Relaxed structures: SrCuCo2F8

In SrCuCo2F8, a fraction x of the Co atoms was replaced by Fe. Every composition used one cell of 12 atoms with 2 of these sites, and the atoms and the lattice relaxed.

SrCuCo2F8 (Cmmm), spin-polarized, relaxed in PBEsol (Quantum ESPRESSO):
{"group": "Cmmm", "cell": {"a": 6.818, "b": 7.156, "c": 6.501}, "sites": [["Co", "4l", 0, 0.5, 0.2652], ["Cu", "2d", 0, 0, 0.5], ["F", "4i", 0, 0.3315, 0], ["F", "4j", 0, 0.3159, 0.5], ["F", "8o", 0.2167, 0, 0.2786], ["Sr", "2a", 0, 0, 0]]}
